Trigonal Ga7NSb6 from first principles

Ga7NSb6 was built from Ga7AsSb6 (R3m; itself made from GaSb by substitution) by replacing As by N.

r2SCAN: meta-GGA DFT (our DFT code), gave the structure
PBE: plane-wave DFT (our DFT code), relaxed for itself
PET-OMat-S: machine-learned potential, relaxed for itself

Computing times, on virtual CPUs of a shared Intel Xeon (Granite Rapids) server
Method | k-points | One run
r2SCAN (our DFT code) | 8×8×8 | 3.2 min on 8 CPUs
r2SCAN (VASP) | 8×8×8 | not given
PBE (our DFT code) | 8×8×8 | 4.3 min on 4 CPUs
r2SCAN+SOC (our DFT code) | 8×8×8 | 16 min on 8 CPUs
PET-OMat-S | n/a | under 1 s on 1 CPU
One run is the wall time to compute the 14-atom cell from scratch, at fixed geometry with those k-points, plus any analysis of its bands, orbitals and charges, which differs between methods.

A machine-learned potential finds that this structure, once disturbed, distorts and gains at least 69 meV per atom. The density of states is a broadened average over interpolated bands, and can be 20% or more from the value at the Fermi level itself.

The crystal is trigonal, R3m (No. 160, hexagonal axes), with a = 4.218 Å, c = 72.000 Å. Its sites are Ga 3a (0, 0, 0.0023), 3a (0, 0, 0.7188), 3a (0, 0, 0.4354), 3a (0, 0, 0.1348), 3a (0, 0, 0.8524), 3a (0, 0, 0.5691), 3a (0, 0, 0.2857); N 3a (0, 0, 0.1082); Sb 3a (0, 0, 0.6820), 3a (0, 0, 0.3983), 3a (0, 0, 0.8160), 3a (0, 0, 0.5325), 3a (0, 0, 0.2490), 3a (0, 0, 0.9655).

Formation energy (eV/atom): r2SCAN gives −0.050, PBE gives 0.010, PET-OMat-S gives 0.015
Volume per atom (Å³): r2SCAN gives 26.42, PBE gives 27.49, PET-OMat-S gives 27.50
Density of states within 0.4 eV of E_F (states/eV per atom): r2SCAN gives 0.11, PBE gives 0.15

It has no band gap in r2SCAN, and the states at the Fermi level are mainly Sb p and Ga p.

At 0 K, PET-OMat-S finds it unstable, with imaginary vibration at the zone centre (down to 92i cm⁻¹).